Relaxed structures: Li2BaCd2Ge2

A uniaxial stress strained Li2BaCd2Ge2 along [1-100]. Positive strain is tensile. The atoms and the rest of the lattice relaxed, so that the only stress is the imposed one.

Li2BaCd2Ge2 (R-3m), relaxed in PBEsol (VASP):
{"group": "R-3m", "cell": {"a": 4.552, "c": 25.811}, "sites": [["Ba", "3a", 0, 0, 0], ["Cd", "6c", 0, 0, 0.4393], ["Ge", "6c", 0, 0, 0.2493], ["Li", "6c", 0, 0, 0.1434]]}

Li2BaCd2Ge2 (R-3m), -2% uniaxial strain along [1-100], relaxed in PBEsol (VASP):
{"group": "C2/m", "cell": {"a": 7.726, "b": 4.581, "c": 9.046, "beta": 107.3}, "sites": [["Ba", "2a", 0, 0, 0], ["Cd", "4i", 0.0592, 0.5, 0.6809], ["Ge", "4i", 0.2466, 0, 0.7476], ["Li", "4i", 0.1432, 0, 0.4309]]}

Li2BaCd2Ge2 (R-3m), -1% uniaxial strain along [1-100], relaxed in PBEsol (VASP):
{"group": "C2/m", "cell": {"a": 7.805, "b": 4.566, "c": 9.021, "beta": 107.15}, "sites": [["Ba", "2a", 0, 0, 0], ["Cd", "4i", 0.06, 0.5, 0.6815], ["Ge", "4i", 0.2479, 0, 0.7477], ["Li", "4i", 0.1432, 0, 0.4304]]}

Li2BaCd2Ge2 (R-3m), +1% uniaxial strain along [1-100], relaxed in PBEsol (VASP):
{"group": "C2/m", "cell": {"a": 7.962, "b": 4.537, "c": 8.972, "beta": 106.81}, "sites": [["Ba", "2a", 0, 0, 0], ["Cd", "4i", 0.0616, 0.5, 0.6825], ["Ge", "4i", 0.2492, 0.5, 0.252], ["Li", "4i", 0.1435, 0, 0.4299]]}

Li2BaCd2Ge2 (R-3m), +2% uniaxial strain along [1-100], relaxed in PBEsol (VASP):
{"group": "C2/m", "cell": {"a": 8.041, "b": 4.522, "c": 8.95, "beta": 106.64}, "sites": [["Ba", "2a", 0, 0, 0], ["Cd", "4i", 0.0628, 0.5, 0.683], ["Ge", "4i", 0.2475, 0.5, 0.2517], ["Li", "4i", 0.1436, 0, 0.4297]]}

Li2BaCd2Ge2 (R-3m), +2% uniaxial strain along [1-100], relaxed in r2SCAN (VASP):
{"group": "C2/m", "cell": {"a": 8.119, "b": 4.571, "c": 9.103, "beta": 106.67}, "sites": [["Ba", "2a", 0, 0, 0], ["Cd", "4i", 0.0641, 0.5, 0.686], ["Ge", "4i", 0.2493, 0.5, 0.2572], ["Li", "4i", 0.1428, 0, 0.4286]]}

Li2BaCd2Ge2 (R-3m), +2% uniaxial strain along [1-100], other dimensions held, relaxed in PBEsol (VASP):
{"group": "C2/m", "cell": {"a": 8.041, "b": 4.551, "c": 9.012, "beta": 107.3}, "sites": [["Ba", "2a", 0, 0, 0], ["Cd", "4i", 0.0618, 0.5, 0.6835], ["Ge", "4i", 0.2488, 0.5, 0.252], ["Li", "4i", 0.1439, 0, 0.4296]]}
